PbVNSb (P3m1)

This crystal was built from PbTiNAs (P3m1; itself made from InN by substitution) by replacing Ti by V, then replacing V by Zr, then replacing As by Sb, then replacing Zr by V.

PBE: plane-wave DFT (VASP), gave the structure
PET-OMat-S: machine-learned potential, relaxed for itself
LAK: meta-GGA DFT (VASP), at the PBE geometry

Computing times, on virtual CPUs of a shared server
Method | k-points | One run
PBE (VASP) | 13×13×4 | 3.2 min on 2 CPUs
LAK (VASP) | 13×13×4 | 15 min on 4 CPUs
PET-OMat-S | n/a | under 1 s on 1 CPU
One run is the wall time to compute the 4-atom cell from scratch, at fixed geometry with those k-points, plus any analysis of its bands, orbitals and charges, which differs between methods.

A machine-learned potential finds that this structure, once disturbed, distorts and gains at least 28 meV per atom. The density of states is a broadened average over interpolated bands, and can be 20% or more from the value at the Fermi level itself. The Fermi velocity is from interpolated bands, which at times puts it 10 to 20% too low. Bulk PbVNSb was computed with parallel spins. At its relaxed geometry under PBE, the lower of two antiparallel starts ends within 15 meV per magnetic atom, so the true order is left open.

Property | PBE | PET-OMat-S | LAK
Formation energy (eV/atom) | −0.193 | −0.175 | n/a
Spin moment per atom (μB) | 0.31 | n/a | 0.35
Volume per atom (Å³) | 20.75 | 20.69 | n/a
Density of states at E_F (states/eV per atom) | 0.57 | n/a | 0.38
Mean Fermi velocity (10⁵ m/s) | 6.0 | n/a | 8.1

It has no band gap in PBE, and the states at the Fermi level are mainly V d.

At 0 K, PET-OMat-S finds it unstable, with imaginary vibration in a supercell of 64 atoms (down to 51i cm⁻¹).

The crystal is trigonal (P3m1). Its primitive cell in extended XYZ format, in Å:
4
Lattice="3.3088 0 0 -1.6544 2.8655 0 0 0 8.7531" pbc="T T T"
N 1.654 0.955 3.789
V 0 0 3.901
Sb 0 0 6.662
Pb 1.654 0.955 1.055